Computed properties of Pb3ZrTiSnO9 (Pm)

Pb3ZrTiSnO9 was modelled from Pb3ZrTi2O9 (Pm; itself made from PbTiO3 by substitution) by replacing 50% of the Ti by Sn in an ordered pattern.

The geometry is from r2SCAN (VASP, 520 eV cutoff) under symmetry constraints. Single-point runs followed with the hybrid HSE06 (VASP). Values from PBEsol (Quantum ESPRESSO) follow a separate relaxation.

Computing times, on virtual CPUs of a shared Intel Xeon server
Method | k-points | One run
r2SCAN (VASP) | 5×6×3 | not given
r2SCAN (GPAW) | 5×6×3 | 9.1 min on 8 CPUs
PBEsol (Quantum ESPRESSO) | 5×6×3 | not given
LAK (VASP) | 5×6×3 | not given
HSE06 (VASP) | 3×4×2 | not given
One run is the wall time to compute the 15-atom cell from scratch, at fixed geometry with those k-points, plus any analysis of its bands, orbitals and charges, which differs between methods.

Spin-orbit coupling is left out of the properties listed below, though the crystal holds Pb.

The crystal is monoclinic (Pm). Its primitive cell in extended XYZ format, in Å:
15
Lattice="5.858 0 -0.0879 0 4.0546 0 -2.563 0 8.7093" pbc="T T T"
O 2.821 0 0.122
O 1.423 2.027 1.474
O 4.448 2.027 1.538
O 3.072 0 5.687
O 1.712 2.027 7.166
O -1.09 2.027 7.399
O 0.136 0 2.919
O -1.158 2.027 4.348
O 1.646 2.027 4.34
Sn 3.037 2.027 0.082
Ti 0.36 2.027 3.094
Zr 3.415 2.027 5.874
Pb 0.345 0 0.432
Pb 0.697 0 5.933
Pb 3.576 0 2.9

Band gap (eV): r2SCAN gives 3.00, HSE06 gives 3.74, PBEsol gives 2.61
Formation energy (eV/atom): r2SCAN gives −2.317, PBEsol gives −2.141
Volume per atom (Å³): r2SCAN gives 13.73, PBEsol gives 13.56

In r2SCAN the gap is nearly direct; the valence edge is mainly O p and Pb s; the conduction edge is mainly Ti d.

At 0 K, the machine-learned potential MACE-MPA-0 finds it unstable, with imaginary vibration in a supercell of 60 atoms (down to 37i cm⁻¹).